Relaxed structures: NbW3Si8

A uniaxial stress strained NbW3Si8 along [010]. Positive strain is tensile. Indices refer to the conventional cell of the ordered crystal (Cmmm). On the tetragonal axes of the simpler crystal in which Nb and W aren't told apart, [010] is of the type <001>. The atoms and the rest of the lattice relaxed, so that the only stress is the imposed one.

NbW3Si8 (Cmmm), -1% uniaxial strain along [010], relaxed in PBEsol (VASP):
{"group": "Cmmm", "cell": {"a": 4.558, "b": 7.824, "c": 9.109}, "sites": [["Nb", "2d", 0, 0, 0.5], ["Si", "4i", 0, 0.3335, 0], ["Si", "4j", 0, 0.3338, 0.5], ["Si", "8n", 0, 0.1663, 0.2493], ["W", "2a", 0, 0, 0], ["W", "4l", 0, 0.5, 0.2473]]}

NbW3Si8 (Cmmm), +1% uniaxial strain along [010], relaxed in PBEsol (VASP):
{"group": "Cmmm", "cell": {"a": 4.54, "b": 7.982, "c": 9.07}, "sites": [["Nb", "2d", 0, 0, 0.5], ["Si", "4i", 0, 0.3336, 0], ["Si", "4j", 0, 0.3334, 0.5], ["Si", "8n", 0, 0.1662, 0.2494], ["W", "2a", 0, 0, 0], ["W", "4l", 0, 0.5, 0.2471]]}

NbW3Si8 (Cmmm), +2% uniaxial strain along [010], relaxed in PBEsol (VASP):
{"group": "Cmmm", "cell": {"a": 4.532, "b": 8.061, "c": 9.053}, "sites": [["Nb", "2d", 0, 0, 0.5], ["Si", "4i", 0, 0.3338, 0], ["Si", "4j", 0, 0.3333, 0.5], ["Si", "8n", 0, 0.166, 0.2494], ["W", "2a", 0, 0, 0], ["W", "4l", 0, 0.5, 0.2471]]}

NbW3Si8 (Cmmm), +2% uniaxial strain along [010], other dimensions held, relaxed in PBEsol (VASP):
{"group": "Cmmm", "cell": {"a": 4.549, "b": 8.061, "c": 9.089}, "sites": [["Nb", "2d", 0, 0, 0.5], ["Si", "4i", 0, 0.334, 0], ["Si", "4j", 0, 0.3335, 0.5], ["Si", "8n", 0, 0.1658, 0.2493], ["W", "2a", 0, 0, 0], ["W", "4l", 0, 0.5, 0.247]]}
